Relaxed structures: Bi2FeAlO6

In Bi2FeAlO6, one Al atom in 4 was replaced by Si or Ge. All runs used one cell of 40 atoms, in which the atoms and the lattice relaxed.

Si substituting for Al in Bi2FeAlO6 (R3), 1 in 4, spin-polarized, relaxed in PBEsol (VASP):
{"group": "R3", "cell": {"a": 10.951, "c": 13.471}, "sites": [["Al", "9b", 0.0006, 0.4999, 0.7173], ["Bi", "3a", 0, 0, 0.4873], ["Bi", "3a", 0, 0, 0.9951], ["Bi", "9b", 0.0002, 0.5012, 0.4911], ["Bi", "9b", 0.0024, 0.5015, 0.9957], ["Fe", "3a", 0, 0, 0.2233], ["Fe", "9b", 0.003, 0.5021, 0.2265], ["O", "9b", 0.0017, 0.7209, 0.4542], ["O", "9b", 0.0041, 0.2219, 0.4522], ["O", "9b", 0.0111, 0.786, 0.9577], ["O", "9b", 0.0132, 0.2879, 0.9553], ["O", "9b", 0.0432, 0.8961, 0.625], ["O", "9b", 0.0493, 0.1647, 0.1192], ["O", "9b", 0.1571, 0.0486, 0.7805], ["O", "9b", 0.1791, 0.1213, 0.2907], ["Si", "3a", 0, 0, 0.7134]]}

Ge substituting for Al in Bi2FeAlO6 (R3), 1 in 4, spin-polarized, relaxed in PBEsol (VASP):
{"group": "R3", "cell": {"a": 11.0, "c": 13.545}, "sites": [["Al", "9b", 0.0007, 0.5003, 0.7174], ["Bi", "3a", 0, 0, 0.4878], ["Bi", "3a", 0, 0, 0.997], ["Bi", "9b", 0.0058, 0.5024, 0.996], ["Bi", "9b", 0.1666, 0.8301, 0.8258], ["Fe", "3a", 0, 0, 0.2236], ["Fe", "9b", 0.0001, 0.4999, 0.2257], ["Ge", "3a", 0, 0, 0.7154], ["O", "9b", 0.0024, 0.2195, 0.4524], ["O", "9b", 0.0025, 0.7196, 0.4522], ["O", "9b", 0.0124, 0.7875, 0.9562], ["O", "9b", 0.013, 0.2879, 0.9563], ["O", "9b", 0.0402, 0.8889, 0.6214], ["O", "9b", 0.0518, 0.1649, 0.1194], ["O", "9b", 0.1665, 0.0489, 0.7837], ["O", "9b", 0.1789, 0.1202, 0.2908]]}
